Relaxed structures: NiAl

In NiAl, every Al atom was replaced by Be or Ga. Each began in the structure of NiAl, and the atoms and the lattice relaxed within its symmetry.

NiBe (Pm-3m), relaxed in PBEsol (VASP):
{"group": "Pm-3m", "cell": {"a": 2.584}, "sites": [["Be", "1b", 0.5, 0.5, 0.5], ["Ni", "1a", 0, 0, 0]]}

NiGa (Pm-3m), held on the lattice of NiAl, spin-polarized, relaxed in PBEsol (VASP):
{"group": "Pm-3m", "cell": {"a": 2.863}, "sites": [["Ga", "1b", 0.5, 0.5, 0.5], ["Ni", "1a", 0, 0, 0]]}

NiGa (Pm-3m), held on the lattice of NiAl, spin-polarized, relaxed in PBE (ABINIT):
{"group": "Pm-3m", "cell": {"a": 2.893}, "sites": [["Ga", "1b", 0.5, 0.5, 0.5], ["Ni", "1a", 0, 0, 0]]}
